Hexagonal MgGeS2 from first principles

MgGeS2 was built from CdSnS2 (P63mc; itself made from InSe by substitution) by replacing Cd by Mg, then replacing Sn by Ge.

r2SCAN+rVV10: meta-GGA DFT (our DFT code), gave the structure
HSE06: hybrid DFT (our DFT code), at the r2SCAN+rVV10 geometry
rVV10: plane-wave DFT (our DFT code), relaxed for itself
r2SCAN0: hybrid DFT (our DFT code), at the r2SCAN+rVV10 geometry

Computing times, on virtual CPUs of a shared AMD EPYC server
Method | k-points | One run
r2SCAN+rVV10 (our DFT code) | 7×7×2 | 33 s on 1 CPU
rVV10 (our DFT code) | 7×7×2 | 27 s on 1 CPU
r2SCAN+rVV10+SOC (our DFT code) | 7×7×2 | 39 s on 2 CPUs
SCAN+rVV10 (VASP) | 7×7×2 | not given
HSE06 (our DFT code) | 4×4×1 | 35 s on 1 CPU
r2SCAN0 (our DFT code) | 4×4×1 | 47 s on 1 CPU
One run is the wall time to compute the 8-atom cell from scratch, at fixed geometry with those k-points, plus any analysis of its bands, orbitals and charges, which differs between methods.

The formation energy's elemental references include the S8 molecule. r2SCAN0 is a global hybrid on r2SCAN. r2SCAN0 typically makes a semiconductor's gap 0.7 eV too wide.

The crystal is hexagonal (P63mc). Its primitive cell in extended XYZ format, in Å:
8
Lattice="3.8337 0 0 -1.9168 3.3201 0 0 0 14.2045" pbc="T T T"
S 0 2.213 8.267
S 1.917 1.107 1.165
S 1.917 1.107 4.858
S 0 2.213 11.96
Mg 0 2.213 5.746
Mg 1.917 1.107 12.848
Ge 1.917 1.107 9.538
Ge 0 2.213 2.436

Mg has 4 S at 2.38 to 2.52 Å; Ge has 3 S at 2.55 Å.

At 0 K, r2SCAN+rVV10 finds no imaginary vibration at the zone centre.

Property | Method and value
Band gap (eV) | r2SCAN+rVV10 gives 1.57, HSE06 gives 2.02, rVV10 gives 1.44, r2SCAN0 gives 2.79
Formation energy (eV/atom) | r2SCAN+rVV10 gives −0.845, rVV10 gives −0.890
Volume per atom (Å³) | r2SCAN+rVV10 gives 22.60, rVV10 gives 23.43
Bulk modulus (GPa) | rVV10 gives 42
Harmonic-mean electron mass (m_e) | r2SCAN+rVV10 gives 0.409, rVV10 gives 0.411
Harmonic-mean hole mass (m_e) | r2SCAN+rVV10 gives 0.87, rVV10 gives 0.94
Shear modulus (GPa) | rVV10 gives 9

In r2SCAN+rVV10 the gap is indirect; the valence edge is mainly S p and Ge s; the conduction edge is mainly Ge p.